Relaxed structures: VO2

Biaxial strain was applied to VO2 in the (001) plane. Positive strain is tensile. The atoms and the rest of the lattice relaxed, so that the only stress is the imposed one.

VO2 (P42/mnm), +0.8% biaxial strain in the (001) plane, spin-polarized, relaxed in PBEsol (VASP):
{"group": "P4_2/mnm", "cell": {"a": 4.576, "c": 2.791}, "sites": [["O", "4f", 0.201, 0.799, 0.5], ["V", "2a", 0, 0, 0]]}

VO2 (P42/mnm), +1.6% biaxial strain in the (001) plane, spin-polarized, relaxed in PBEsol (VASP):
{"group": "P4_2/mnm", "cell": {"a": 4.612, "c": 2.775}, "sites": [["O", "4f", 0.2009, 0.7991, 0.5], ["V", "2a", 0, 0, 0]]}

VO2 (P42/mnm), +2.4% biaxial strain in the (001) plane, spin-polarized, relaxed in PBEsol (VASP):
{"group": "P4_2/mnm", "cell": {"a": 4.649, "c": 2.759}, "sites": [["O", "4f", 0.2007, 0.7993, 0.5], ["V", "2a", 0, 0, 0]]}

VO2 (P42/mnm), +2.4% biaxial strain in the (001) plane, other dimensions held, spin-polarized, relaxed in PBEsol (VASP):
{"group": "P4_2/mnm", "cell": {"a": 4.649, "c": 2.807}, "sites": [["O", "4f", 0.1991, 0.8009, 0.5], ["V", "2a", 0, 0, 0]]}
